Relaxed structures: Mg3HfAu4

In Mg3HfAu4, every Hf atom was replaced by Nb or Ta. Each began in the structure of Mg3HfAu4, and the atoms and the lattice relaxed within its symmetry.

Mg3HfAu4 (P4/mmm), relaxed in PBEsol (our DFT code):
{"group": "P4/mmm", "cell": {"a": 3.234, "c": 13.551}, "sites": [["Au", "2h", 0.5, 0.5, 0.1205], ["Au", "2h", 0.5, 0.5, 0.3693], ["Hf", "1b", 0, 0, 0.5], ["Mg", "1a", 0, 0, 0], ["Mg", "2g", 0, 0, 0.2428]]}

Mg3HfAu4 (P4/mmm), relaxed in LDA (VASP):
{"group": "P4/mmm", "cell": {"a": 3.197, "c": 13.436}, "sites": [["Au", "2h", 0.5, 0.5, 0.1204], ["Au", "2h", 0.5, 0.5, 0.3683], ["Hf", "1b", 0, 0, 0.5], ["Mg", "1a", 0, 0, 0], ["Mg", "2g", 0, 0, 0.2425]]}

Mg3HfAu4 (P4/mmm), relaxed in SCAN (VASP):
{"group": "P4/mmm", "cell": {"a": 3.218, "c": 13.388}, "sites": [["Au", "2h", 0.5, 0.5, 0.1203], ["Au", "2h", 0.5, 0.5, 0.3698], ["Hf", "1b", 0, 0, 0.5], ["Mg", "1a", 0, 0, 0], ["Mg", "2g", 0, 0, 0.2422]]}

Mg3HfAu4 (P4/mmm), relaxed in OFR2 (VASP):
{"group": "P4/mmm", "cell": {"a": 3.227, "c": 13.499}, "sites": [["Au", "2h", 0.5, 0.5, 0.1203], ["Au", "2h", 0.5, 0.5, 0.3693], ["Hf", "1b", 0, 0, 0.5], ["Mg", "1a", 0, 0, 0], ["Mg", "2g", 0, 0, 0.2422]]}

Mg3HfAu4 (P4/mmm), relaxed in HSE06 (our DFT code):
{"group": "P4/mmm", "cell": {"a": 3.282, "c": 13.539}, "sites": [["Au", "2h", 0.5, 0.5, 0.1209], ["Au", "2h", 0.5, 0.5, 0.3702], ["Hf", "1b", 0, 0, 0.5], ["Mg", "1a", 0, 0, 0], ["Mg", "2g", 0, 0, 0.244]]}

Mg3HfAu4 (P4/mmm), relaxed in BLYP (SIESTA):
{"group": "P4/mmm", "cell": {"a": 3.336, "c": 13.791}, "sites": [["Au", "2h", 0.5, 0.5, 0.1215], ["Au", "2h", 0.5, 0.5, 0.371], ["Hf", "1b", 0, 0, 0.5], ["Mg", "1a", 0, 0, 0], ["Mg", "2g", 0, 0, 0.2441]]}

Mg3NbAu4 (P4/mmm), relaxed in LDA (VASP):
{"group": "P4/mmm", "cell": {"a": 3.063, "c": 14.209}, "sites": [["Au", "2h", 0.5, 0.5, 0.1228], ["Au", "2h", 0.5, 0.5, 0.3698], ["Mg", "1a", 0, 0, 0], ["Mg", "2g", 0, 0, 0.2463], ["Nb", "1b", 0, 0, 0.5]]}

Mg3NbAu4 (P4/mmm), relaxed in SCAN (VASP):
{"group": "P4/mmm", "cell": {"a": 3.075, "c": 14.261}, "sites": [["Au", "2h", 0.5, 0.5, 0.1223], ["Au", "2h", 0.5, 0.5, 0.3677], ["Mg", "1a", 0, 0, 0], ["Mg", "2g", 0, 0, 0.2452], ["Nb", "1b", 0, 0, 0.5]]}

Mg3NbAu4 (P4/mmm), relaxed in OFR2 (VASP):
{"group": "P4/mmm", "cell": {"a": 3.082, "c": 14.348}, "sites": [["Au", "2h", 0.5, 0.5, 0.1228], ["Au", "2h", 0.5, 0.5, 0.3697], ["Mg", "1a", 0, 0, 0], ["Mg", "2g", 0, 0, 0.2466], ["Nb", "1b", 0, 0, 0.5]]}

Mg3NbAu4 (P4/mmm), relaxed in HSE06 (our DFT code):
{"group": "P4/mmm", "cell": {"a": 3.1, "c": 14.558}, "sites": [["Au", "2h", 0.5, 0.5, 0.1227], ["Au", "2h", 0.5, 0.5, 0.3707], ["Mg", "1a", 0, 0, 0], ["Mg", "2g", 0, 0, 0.2468], ["Nb", "1b", 0, 0, 0.5]]}

Mg3NbAu4 (P4/mmm), relaxed in BLYP (SIESTA):
{"group": "P4/mmm", "cell": {"a": 3.246, "c": 14.122}, "sites": [["Au", "2h", 0.5, 0.5, 0.1223], ["Au", "2h", 0.5, 0.5, 0.3703], ["Mg", "1a", 0, 0, 0], ["Mg", "2g", 0, 0, 0.2465], ["Nb", "1b", 0, 0, 0.5]]}

Mg3TaAu4 (P4/mmm), relaxed in PBEsol (our DFT code):
{"group": "P4/mmm", "cell": {"a": 3.087, "c": 14.377}, "sites": [["Au", "2h", 0.5, 0.5, 0.123], ["Au", "2h", 0.5, 0.5, 0.3721], ["Mg", "1a", 0, 0, 0], ["Mg", "2g", 0, 0, 0.2469], ["Ta", "1b", 0, 0, 0.5]]}

Mg3TaAu4 (P4/mmm), relaxed in LDA (VASP):
{"group": "P4/mmm", "cell": {"a": 3.061, "c": 14.23}, "sites": [["Au", "2h", 0.5, 0.5, 0.1227], ["Au", "2h", 0.5, 0.5, 0.3708], ["Mg", "1a", 0, 0, 0], ["Mg", "2g", 0, 0, 0.2462], ["Ta", "1b", 0, 0, 0.5]]}

Mg3TaAu4 (P4/mmm), relaxed in SCAN (VASP):
{"group": "P4/mmm", "cell": {"a": 3.062, "c": 14.287}, "sites": [["Au", "2h", 0.5, 0.5, 0.1226], ["Au", "2h", 0.5, 0.5, 0.3707], ["Mg", "1a", 0, 0, 0], ["Mg", "2g", 0, 0, 0.2462], ["Ta", "1b", 0, 0, 0.5]]}

Mg3TaAu4 (P4/mmm), relaxed in OFR2 (VASP):
{"group": "P4/mmm", "cell": {"a": 3.078, "c": 14.369}, "sites": [["Au", "2h", 0.5, 0.5, 0.1228], ["Au", "2h", 0.5, 0.5, 0.3709], ["Mg", "1a", 0, 0, 0], ["Mg", "2g", 0, 0, 0.2465], ["Ta", "1b", 0, 0, 0.5]]}

Mg3TaAu4 (P4/mmm), relaxed in HSE06 (our DFT code):
{"group": "P4/mmm", "cell": {"a": 3.093, "c": 14.598}, "sites": [["Au", "2h", 0.5, 0.5, 0.1226], ["Au", "2h", 0.5, 0.5, 0.3715], ["Mg", "1a", 0, 0, 0], ["Mg", "2g", 0, 0, 0.2466], ["Ta", "1b", 0, 0, 0.5]]}

Mg3TaAu4 (P4/mmm), relaxed in BLYP (SIESTA):
{"group": "P4/mmm", "cell": {"a": 3.227, "c": 14.224}, "sites": [["Au", "2h", 0.5, 0.5, 0.1225], ["Au", "2h", 0.5, 0.5, 0.3712], ["Mg", "1a", 0, 0, 0], ["Mg", "2g", 0, 0, 0.2463], ["Ta", "1b", 0, 0, 0.5]]}

Mg3TaAu4 (P4/mmm), held on the lattice of Mg3HfAu4, relaxed in r2SCAN (our DFT code):
{"group": "P4/mmm", "cell": {"a": 3.255, "c": 13.581}, "sites": [["Au", "2h", 0.5, 0.5, 0.1212], ["Au", "2h", 0.5, 0.5, 0.3721], ["Mg", "1a", 0, 0, 0], ["Mg", "2g", 0, 0, 0.2461], ["Ta", "1b", 0, 0, 0.5]]}

Mg3TaAu4 (P4/mmm), held on the lattice of Mg3HfAu4, relaxed in PBEsol (our DFT code):
{"group": "P4/mmm", "cell": {"a": 3.234, "c": 13.551}, "sites": [["Au", "2h", 0.5, 0.5, 0.1214], ["Au", "2h", 0.5, 0.5, 0.373], ["Mg", "1a", 0, 0, 0], ["Mg", "2g", 0, 0, 0.2463], ["Ta", "1b", 0, 0, 0.5]]}

Mg3TaAu4 (P4/mmm), held on the lattice of Mg3HfAu4, relaxed in LDA (VASP):
{"group": "P4/mmm", "cell": {"a": 3.197, "c": 13.437}, "sites": [["Au", "2h", 0.5, 0.5, 0.1211], ["Au", "2h", 0.5, 0.5, 0.3713], ["Mg", "1a", 0, 0, 0], ["Mg", "2g", 0, 0, 0.2455], ["Ta", "1b", 0, 0, 0.5]]}

Mg3TaAu4 (P4/mmm), held on the lattice of Mg3HfAu4, relaxed in SCAN (VASP):
{"group": "P4/mmm", "cell": {"a": 3.218, "c": 13.388}, "sites": [["Au", "2h", 0.5, 0.5, 0.121], ["Au", "2h", 0.5, 0.5, 0.3713], ["Mg", "1a", 0, 0, 0], ["Mg", "2g", 0, 0, 0.2453], ["Ta", "1b", 0, 0, 0.5]]}

Mg3TaAu4 (P4/mmm), held on the lattice of Mg3HfAu4, relaxed in OFR2 (VASP):
{"group": "P4/mmm", "cell": {"a": 3.227, "c": 13.5}, "sites": [["Au", "2h", 0.5, 0.5, 0.1213], ["Au", "2h", 0.5, 0.5, 0.3716], ["Mg", "1a", 0, 0, 0], ["Mg", "2g", 0, 0, 0.246], ["Ta", "1b", 0, 0, 0.5]]}

Mg3TaAu4 (P4/mmm), held on the lattice of Mg3HfAu4, relaxed in HSE06 (our DFT code):
{"group": "P4/mmm", "cell": {"a": 3.282, "c": 13.542}, "sites": [["Au", "2h", 0.5, 0.5, 0.1227], ["Au", "2h", 0.5, 0.5, 0.373], ["Mg", "1a", 0, 0, 0], ["Mg", "2g", 0, 0, 0.249], ["Ta", "1b", 0, 0, 0.5]]}

Mg3TaAu4 (P4/mmm), held on the lattice of Mg3HfAu4, relaxed in BLYP (SIESTA):
{"group": "P4/mmm", "cell": {"a": 3.336, "c": 13.793}, "sites": [["Au", "2h", 0.5, 0.5, 0.1226], ["Au", "2h", 0.5, 0.5, 0.3729], ["Mg", "1a", 0, 0, 0], ["Mg", "2g", 0, 0, 0.2476], ["Ta", "1b", 0, 0, 0.5]]}
